Crystal record: Ta2NbAsO10 (Cm)

Ta2NbAsO10 was built from Ta2NbVO10 (Cm; itself made from Ta2O5 by substitution) by replacing V by As.

How was it computed?
VASP relaxed the cell in PBEsol, with PBE PAW potentials (O, As, Nb_sv, Ta_pv), a 520 eV cutoff, Gaussian smearing of 0.02 eV. That geometry also served for SCAN (VASP). A copy was also relaxed with the machine-learned potential PET-OMat-S.

Computing times, on virtual CPUs of a shared Intel Xeon server
Method | k-points | One run
PBEsol (VASP) | 5×5×4 | 5 min on 1 CPU
SCAN (VASP) | 5×5×4 | 8.4 min on 1 CPU
PET-OMat-S | n/a | under 1 s on 1 CPU
One run is the wall time to compute the 14-atom cell from scratch, at fixed geometry with those k-points, plus any analysis of its bands, orbitals and charges, which differs between methods.

Where are the atoms?
The crystal is monoclinic, Cm (No. 8), with a = 7.571 Å, b = 7.430 Å, c = 6.817 Å, β = 111.9°. Its sites are O 4b (0.057, 0.259, 0.793), 4b (0.497, 0.250, 0.237), 2a (0.333, 0, 0.851), 2a (0.659, 0, 0.100), 2a (0.935, 0, 0.482), 2a (0.826, 0, 0.869), 2a (0.173, 0, 0.118), 2a (0.476, 0, 0.513); As 2a (0.556, 0, 0.800); Nb 2a (0.443, 0, 0.229); Ta 2a (0.055, 0, 0.778), 2a (0.936, 0, 0.199). Ta has 6 O at 1.88 to 2.15 Å; Nb has 6 O at 1.86 to 2.39 Å; As has 6 O at 1.79 to 1.92 Å.

What is known of its stability?
At 0 K, PET-OMat-S finds no imaginary vibration in a supercell of 56 atoms.

What does the calculation predict?
Band gap (eV): PBEsol gives 2.30, SCAN gives 2.70
Formation energy (eV/atom): PBEsol gives −2.400
Volume per atom (Å³): PBEsol gives 12.70, PET-OMat-S gives 13.23
Bulk modulus (GPa): PET-OMat-S gives 134
Harmonic-mean electron mass (m_e): PBEsol gives 0.998, SCAN gives 0.987

In PBEsol the gap is indirect; the valence edge is mainly O p.